Relaxed structures: Ti2N

The amount of Si in Ti2N was varied, by putting it in place of one Ti atom in cells of 54, 30 and 12 atoms. In each cell the atoms and the lattice relaxed.

Ti2N (I41/amd), relaxed in rev-vdW-DF2 (Quantum ESPRESSO):
{"group": "I4_1/amd", "origin": 2, "cell": {"a": 4.131, "c": 8.812}, "sites": [["N", "4b", 0, 0.25, 0.375], ["Ti", "8e", 0, 0.25, 0.1429]]}

Ti2N (I41/amd), relaxed in MS2 (VASP):
{"group": "I4_1/amd", "origin": 2, "cell": {"a": 4.131, "c": 8.822}, "sites": [["N", "4b", 0, 0.25, 0.375], ["Ti", "8e", 0, 0.25, 0.1418]]}

Si substituting for Ti in Ti2N (I41/amd), 2.78% Si, relaxed in r2SCAN (our DFT code):
{"group": "Imm2", "cell": {"a": 12.346, "b": 12.389, "c": 8.8}, "sites": [["N", "2a", 0, 0, 0.5185], ["N", "2b", 0, 0.5, 0.2496], ["N", "4c", 0.1588, 0, 0.7458], ["N", "4c", 0.1667, 0.5, 0.0002], ["N", "4d", 0, 0.1668, 0.2522], ["N", "4d", 0, 0.3339, 0.499], ["N", "8e", 0.1658, 0.1664, 0.9993], ["N", "8e", 0.1664, 0.3328, 0.7488], ["Si", "2a", 0, 0, 0.7407], ["Ti", "2a", 0, 0, 0.2747], ["Ti", "2b", 0, 0.5, 0.0189], ["Ti", "2b", 0, 0.5, 0.4806], ["Ti", "4c", 0.162, 0, 0.9811], ["Ti", "4c", 0.1677, 0.5, 0.7672], ["Ti", "4c", 0.168, 0, 0.5139], ["Ti", "4c", 0.169, 0.5, 0.2323], ["Ti", "4d", 0, 0.1657, 0.0207], ["Ti", "4d", 0, 0.1664, 0.4848], ["Ti", "4d", 0, 0.3336, 0.2682], ["Ti", "4d", 0, 0.3374, 0.7298], ["Ti", "8e", 0.1579, 0.166, 0.7663], ["Ti", "8e", 0.1658, 0.3329, 0.9811], ["Ti", "8e", 0.1669, 0.1676, 0.2325], ["Ti", "8e", 0.1678, 0.3351, 0.5161]]}

Si substituting for Ti in Ti2N (I41/amd), 2.78% Si, relaxed in PBEsol (our DFT code):
{"group": "Imm2", "cell": {"a": 12.284, "b": 12.318, "c": 8.724}, "sites": [["N", "2a", 0, 0, 0.5171], ["N", "2b", 0, 0.5, 0.2496], ["N", "4c", 0.1601, 0, 0.746], ["N", "4c", 0.1664, 0.5, 0.9999], ["N", "4d", 0, 0.1666, 0.2523], ["N", "4d", 0, 0.3337, 0.4991], ["N", "8e", 0.166, 0.1664, 0.9994], ["N", "8e", 0.1664, 0.3329, 0.7487], ["Si", "2a", 0, 0, 0.7421], ["Ti", "2a", 0, 0, 0.275], ["Ti", "2b", 0, 0.5, 0.0186], ["Ti", "2b", 0, 0.5, 0.4807], ["Ti", "4c", 0.1623, 0, 0.981], ["Ti", "4c", 0.1676, 0.5, 0.767], ["Ti", "4c", 0.1681, 0, 0.5139], ["Ti", "4c", 0.1686, 0.5, 0.2321], ["Ti", "4d", 0, 0.1651, 0.0202], ["Ti", "4d", 0, 0.1662, 0.4852], ["Ti", "4d", 0, 0.3334, 0.268], ["Ti", "4d", 0, 0.3371, 0.7301], ["Ti", "8e", 0.1585, 0.166, 0.7663], ["Ti", "8e", 0.1658, 0.3329, 0.9812], ["Ti", "8e", 0.1669, 0.1676, 0.2325], ["Ti", "8e", 0.1677, 0.3349, 0.5161]]}

Si substituting for Ti in Ti2N (I41/amd), 2.78% Si, relaxed in HSE06 (our DFT code):
{"group": "Imm2", "cell": {"a": 12.281, "b": 12.309, "c": 8.765}, "sites": [["N", "2a", 0, 0, 0.5183], ["N", "2b", 0, 0.5, 0.2501], ["N", "4c", 0.1592, 0, 0.7459], ["N", "4c", 0.1664, 0.5, 0.9999], ["N", "4d", 0, 0.167, 0.2523], ["N", "4d", 0, 0.3336, 0.4989], ["N", "8e", 0.1659, 0.1665, 0.9994], ["N", "8e", 0.1663, 0.3327, 0.7487], ["Si", "2a", 0, 0, 0.7405], ["Ti", "2a", 0, 0, 0.2754], ["Ti", "2b", 0, 0.5, 0.0201], ["Ti", "2b", 0, 0.5, 0.48], ["Ti", "4c", 0.1621, 0, 0.9798], ["Ti", "4c", 0.1668, 0.5, 0.7679], ["Ti", "4c", 0.1684, 0, 0.5148], ["Ti", "4c", 0.1686, 0.5, 0.2312], ["Ti", "4d", 0, 0.1659, 0.0218], ["Ti", "4d", 0, 0.1659, 0.4842], ["Ti", "4d", 0, 0.3336, 0.2694], ["Ti", "4d", 0, 0.3364, 0.7285], ["Ti", "8e", 0.1583, 0.1657, 0.7673], ["Ti", "8e", 0.1655, 0.333, 0.9799], ["Ti", "8e", 0.167, 0.1675, 0.2315], ["Ti", "8e", 0.1678, 0.3348, 0.5172]]}

Si substituting for Ti in Ti2N (I41/amd), 5% Si, relaxed in r2SCAN (our DFT code):
30
Lattice="6.1896 -2.0489 -4.3823 -2.0672 -6.1586 -4.3823 2.0672 6.1586 -4.3823" pbc="T T T"
N 4.122 -2.058 -10.934
Ti 4.132 -6.205 -8.944
Ti 4.125 -2.013 -8.892
N 2.043 -2.044 -8.778
N 6.191 2.073 -8.768
Ti 6.227 0.037 -8.666
Ti 2.061 -4.104 -8.642
Ti 2.035 0.006 -8.582
Ti 2.15 -6.155 -6.734
Ti 1.973 -2.053 -6.734
Ti 6.193 2.034 -6.717
Ti 2.064 2.075 -6.717
N 2.061 -4.104 -6.594
N 6.19 -0.089 -6.624
N 2.067 0.009 -6.552
Ti -0.009 -4.238 -6.444
Ti 4.131 -3.97 -6.444
Ti 4.131 -0.107 -6.435
Ti 0 0 -6.354
Ti 4.125 4.217 -6.435
Ti 2.058 4.156 -4.562
Ti 2.061 -4.104 -4.548
Ti 2.065 -0.036 -4.51
N -0.002 -4.122 -4.386
N 4.147 -0.005 -4.396
Ti -0.038 -2.086 -4.284
Ti 4.155 -2.055 -4.2
N 0 0 -4.223
Si 0 0 -2.29
N 0 -1.96 -2.242

Si substituting for Ti in Ti2N (I41/amd), 5% Si, relaxed in PBEsol (our DFT code):
30
Lattice="6.1538 -2.04 -4.344 -2.0544 -6.1294 -4.344 2.0544 6.1294 -4.344" pbc="T T T"
N 4.101 -2.047 -10.839
Ti 4.107 -6.175 -8.864
Ti 4.104 -2.006 -8.813
N 2.035 -2.036 -8.699
N 6.155 2.062 -8.693
Ti 2.05 -4.085 -8.567
Ti 6.188 0.036 -8.589
Ti 2.016 0.005 -8.513
Ti 2.13 -6.126 -6.674
Ti 1.969 -2.044 -6.674
Ti 6.152 2.027 -6.661
Ti 2.057 2.062 -6.661
N 6.154 -0.074 -6.564
N 2.05 -4.085 -6.537
N 2.053 0.007 -6.495
Ti -0.009 -4.206 -6.388
Ti 4.108 -3.964 -6.388
Ti 4.107 -0.102 -6.379
Ti 4.101 4.191 -6.379
Ti 0 0 -6.298
Ti 2.05 -4.085 -4.507
Ti 2.05 -0.034 -4.469
Ti 2.047 4.135 -4.52
N 4.118 -0.004 -4.355
N -0.001 -4.102 -4.349
Ti -0.034 -2.076 -4.245
Ti 4.137 -2.045 -4.169
N 0 0 -4.196
Si 0 0 -2.256
N 0 -1.966 -2.22

Si substituting for Ti in Ti2N (I41/amd), 5% Si, relaxed in HSE06 (our DFT code):
30
Lattice="6.1492 -2.0374 -4.3647 -2.0546 -6.1268 -4.3647 2.0546 6.1268 -4.3647" pbc="T T T"
N 4.094 -2.043 -10.89
Ti 4.105 -6.172 -8.918
Ti 4.1 -2.003 -8.864
N 2.03 -2.032 -8.741
N 6.15 2.063 -8.733
Ti 2.047 -4.082 -8.599
Ti 6.185 0.04 -8.621
Ti 2.025 0.008 -8.54
Ti 2.132 -6.122 -6.716
Ti 1.962 -2.042 -6.716
Ti 6.149 2.029 -6.7
Ti 2.054 2.061 -6.7
N 2.047 -4.082 -6.569
N 6.148 -0.084 -6.596
N 2.056 0.006 -6.525
Ti -0.012 -4.212 -6.411
Ti 4.107 -3.952 -6.411
Ti 4.106 -0.103 -6.4
Ti 4.097 4.193 -6.4
Ti 0 0 -6.325
Ti 2.044 4.135 -4.554
Ti 2.047 -4.082 -4.54
Ti 2.049 -0.034 -4.499
N -0.001 -4.1 -4.369
N 4.119 -0.005 -4.377
Ti -0.036 -2.077 -4.257
Ti 4.125 -2.046 -4.175
N 0 0 -4.206
Si 0 0 -2.279
N 0.001 -1.953 -2.232

Si substituting for Ti in Ti2N (I41/amd), 12.5% Si, relaxed in r2SCAN (our DFT code):
12
Lattice="-2.0456 2.049 4.28 2.0456 -2.049 4.28 4.1316 4.1358 0" pbc="T T T"
Ti 2.079 2.059 1.971
Ti 0.013 -0.009 2.304
Ti 2.041 0.18 4.161
Ti 2.116 3.939 4.161
Ti 4.349 2.044 4.361
Ti -0.192 2.075 4.361
N 0.013 -0.009 4.464
Si 0.013 -0.009 6.432
N 0.005 2.035 6.387
N 4.152 2.084 6.387
Ti 2.079 2.059 6.48
N 2.079 2.059 8.524

Si substituting for Ti in Ti2N (I41/amd), 12.5% Si, relaxed in PBEsol (our DFT code):
12
Lattice="-2.0336 2.041 4.2473 2.0336 -2.041 4.2473 4.1042 4.1164 0" pbc="T T T"
Ti 2.065 2.05 1.96
Ti 0.013 -0.008 2.289
Ti 2.03 0.156 4.126
Ti 2.099 3.943 4.126
Ti 4.304 2.035 4.327
Ti -0.175 2.064 4.328
N 0.013 -0.009 4.418
N 0.007 2.029 6.337
N 4.123 2.071 6.337
Si 0.013 -0.008 6.389
Ti 2.065 2.049 6.435
N 2.065 2.05 8.46

Si substituting for Ti in Ti2N (I41/amd), 12.5% Si, relaxed in rev-vdW-DF2 (Quantum ESPRESSO):
12
Lattice="-2.0425 2.0602 4.2576 2.0425 -2.0602 4.2576 4.1302 4.1632 0" pbc="T T T"
Ti 2.078 2.073 1.97
N 2.105 4.145 2.095
Ti 0.013 -0.009 2.285
Ti 2.038 0.175 4.144
Ti 2.118 3.971 4.144
Ti -0.19 2.088 4.328
Ti 4.346 2.058 4.328
N 0.013 -0.009 4.436
Si 0.013 -0.009 6.419
N 0.008 2.061 6.352
Ti 2.078 2.073 6.438
N 2.078 2.073 8.48

Si substituting for Ti in Ti2N (I41/amd), 12.5% Si, relaxed in MS2 (VASP):
12
Lattice="-2.0428 2.0554 4.265 2.0428 -2.0554 4.265 4.1332 4.1558 0" pbc="T T T"
Ti 2.079 2.069 1.979
Ti 0.013 -0.009 2.284
Ti 2.04 0.192 4.16
Ti 2.119 3.947 4.16
Ti -0.205 2.083 4.329
Ti 4.364 2.056 4.329
N 0.013 -0.009 4.457
Si 0.013 -0.009 6.42
N 0.009 2.051 6.364
Ti 2.079 2.069 6.44
N 4.15 2.088 6.364
N 2.079 2.069 8.494

Si substituting for Ti in Ti2N (I41/amd), 12.5% Si, relaxed in HSE06 (our DFT code):
12
Lattice="-2.0246 2.0409 4.2575 2.0246 -2.0409 4.2575 4.1096 4.1397 0" pbc="T T T"
Ti 2.068 2.061 1.95
N 2.1 4.12 2.094
Ti 0.013 -0.008 2.293
Ti 2.019 0.185 4.128
Ti 2.116 3.938 4.128
Ti 4.332 2.047 4.339
Ti -0.197 2.076 4.339
N 0.013 -0.008 4.442
Si 0.013 -0.008 6.407
N 0.011 2.043 6.352
Ti 2.068 2.061 6.457
N 2.068 2.061 8.488
